Relaxed structures: Ge2SiC

Hydrostatic pressure was applied to Ge2SiC. The atoms and the lattice relaxed at each pressure.

Ge2SiC (R3m), unstable to distortion according to a learned potential, relaxed in PBE (GPAW):
{"group": "R3m", "cell": {"a": 3.503, "c": 18.432}, "sites": [["C", "3a", 0, 0, 0.123], ["Ge", "3a", 0, 0, 0.2337], ["Ge", "3a", 0, 0, 0.6314], ["Si", "3a", 0, 0, 0.7618]]}

Ge2SiC (R3m), at 3 GPa, relaxed in PBE (GPAW) (doubtful):
{"group": "R3m", "cell": {"a": 3.01, "c": 24.076}, "sites": [["C", "3a", 0, 0, 0.8784], ["Ge", "3a", 0, 0, 0.3413], ["Ge", "3a", 0, 0, 0.7934], ["Si", "3a", 0, 0, 0.2369]]}

Ge2SiC (R3m), at 6 GPa, relaxed in PBE (GPAW) (doubtful):
{"group": "R3m", "cell": {"a": 2.991, "c": 23.47}, "sites": [["C", "3a", 0, 0, 0.1218], ["Ge", "3a", 0, 0, 0.209], ["Ge", "3a", 0, 0, 0.6564], ["Si", "3a", 0, 0, 0.7628]]}

Ge2SiC (R3m), at 9 GPa, relaxed in PBE (GPAW):
{"group": "R3m", "cell": {"a": 2.981, "c": 22.716}, "sites": [["C", "3a", 0, 0, 0.8785], ["Ge", "3a", 0, 0, 0.3466], ["Ge", "3a", 0, 0, 0.7874], ["Si", "3a", 0, 0, 0.2375]]}

Ge2SiC (R3m), at 12 GPa, relaxed in PBE (GPAW):
{"group": "R3m", "cell": {"a": 2.96, "c": 22.535}, "sites": [["C", "3a", 0, 0, 0.8782], ["Ge", "3a", 0, 0, 0.3469], ["Ge", "3a", 0, 0, 0.7871], ["Si", "3a", 0, 0, 0.2378]]}
